Orthorhombic NdNi2Ga from first principles

The starting structure is that of GdPd2Ga (Pnma), with Gd replaced by Nd, and Pd replaced by Ni.

VASP relaxed the atoms and the lattice in PBE, with PBE PAW potentials (Ni_pv, Ga_d, Nd_3), a 520 eV cutoff, Gaussian smearing of 0.1 eV and 4×4×5 k-points along the computed cell's own vectors. The spins are collinear and spin–orbit coupling is left out, so no moment has an orbital part. An atom's moment is the part within a sphere round it, so the atoms' moments needn't add up to the cell's.

Computing times, on virtual CPUs of a shared Intel Xeon server
Method | k-points | Work | Runs | Total CPU time
PBE (VASP) | 4×4×5 | 1 cell of 16 atoms, relaxed | 5 | 2.8 h
A total includes any relaxation, mostly from another method's geometry, and further runs for band edges, spin states, other properties or references, whose cells and meshes can differ.

A machine-learned potential finds that the relaxed structure, once disturbed, distorts and gains about 25 meV per atom or more. The 4f electrons of Nd are frozen in the core, as in Nd³⁺, so no computed moment includes theirs. By Hund's rules the free ion has 3.27 μB, from spin and orbit together, and a crystal's field can lower that. The PBE formation energy is against the pure elements, each relaxed by the same method, and has no fitted corrections. In a test on known compounds, such values lay typically 0.05 eV per atom from measured enthalpies, and over 0.18 in one case of ten. It doesn't show whether the crystal is stable against other compounds.

The crystal is orthorhombic (Pnma). Its 16-atom cell in JSON:
{"lattice_angstrom": [[7.3239, 0.0, 0.0], [0.0, 6.5094, 0.0], [0.0, 0.0, 5.7328]], "species": ["Ni", "Ni", "Ni", "Ni", "Ni", "Ni", "Ni", "Ni", "Ga", "Ga", "Ga", "Ga", "Nd", "Nd", "Nd", "Nd"], "fractional": [[0.333, 0.5598, 0.9186], [0.833, 0.9402, 0.5814], [0.667, 0.0598, 0.0814], [0.167, 0.4402, 0.4186], [0.667, 0.4402, 0.0814], [0.167, 0.0598, 0.4186], [0.333, 0.9402, 0.9186], [0.833, 0.5598, 0.5814], [0.1263, 0.75, 0.6618], [0.6263, 0.75, 0.8382], [0.8737, 0.25, 0.3382], [0.3737, 0.25, 0.1618], [0.4664, 0.75, 0.3416], [0.9664, 0.75, 0.1584], [0.5336, 0.25, 0.6584], [0.0336, 0.25, 0.8416]]}

Spin moments in μB, without the 4f electrons of Nd, in the same order of atoms:
PBE: 0.00 0.00 0.00 0.00 0.00 0.00 0.00 0.00 0.00 0.00 0.00 0.00 0.00 0.00 0.00 0.00

Net spin moment of the 16-atom cell, without the 4f electrons of Nd: PBE gives 0.00 μB
Formation energy: PBE gives −0.469 eV/atom
Volume: PBE gives 17.08 Å³ per atom

In PBE the state given has no atom with a moment of 0.1 μB or more, and no gap or one of under 0.1 eV. Its spins started with sizes of 1.5 μB on Ni. The crystal was first relaxed from a start with parallel spins, and two other patterns of signs were then tried at that geometry. Both ended with much the same moments as the first. An order that wasn't tried may lie lower. The relaxation kept the symmetry of the atoms and their starting spins. Any distortions of under 0.02 Å were then averaged out.